Relaxed structures: Sc3In2N5

Hydrostatic pressure was applied to Sc3In2N5. The atoms and the lattice relaxed at each pressure.

Sc3In2N5 (Immm), at 5 GPa, relaxed in LDA (Quantum ESPRESSO):
{"group": "Immm", "cell": {"a": 3.166, "b": 4.484, "c": 15.727}, "sites": [["In", "4i", 0, 0, 0.1022], ["N", "2b", 0, 0.5, 0.5], ["N", "4j", 0, 0.5, 0.0992], ["N", "4j", 0, 0.5, 0.2932], ["Sc", "2c", 0, 0, 0.5], ["Sc", "4i", 0, 0, 0.3001]]}

Sc3In2N5 (Immm), at 10 GPa, relaxed in LDA (Quantum ESPRESSO):
{"group": "Immm", "cell": {"a": 3.146, "b": 4.452, "c": 15.619}, "sites": [["In", "4i", 0, 0, 0.1022], ["N", "2b", 0, 0.5, 0.5], ["N", "4j", 0, 0.5, 0.0992], ["N", "4j", 0, 0.5, 0.2932], ["Sc", "2c", 0, 0, 0.5], ["Sc", "4i", 0, 0, 0.3002]]}

Sc3In2N5 (Immm), at 20 GPa, relaxed in LDA (Quantum ESPRESSO):
{"group": "Immm", "cell": {"a": 3.109, "b": 4.396, "c": 15.429}, "sites": [["In", "4i", 0, 0, 0.1024], ["N", "2b", 0, 0.5, 0.5], ["N", "4j", 0, 0.5, 0.0991], ["N", "4j", 0, 0.5, 0.2931], ["Sc", "2c", 0, 0, 0.5], ["Sc", "4i", 0, 0, 0.3004]]}
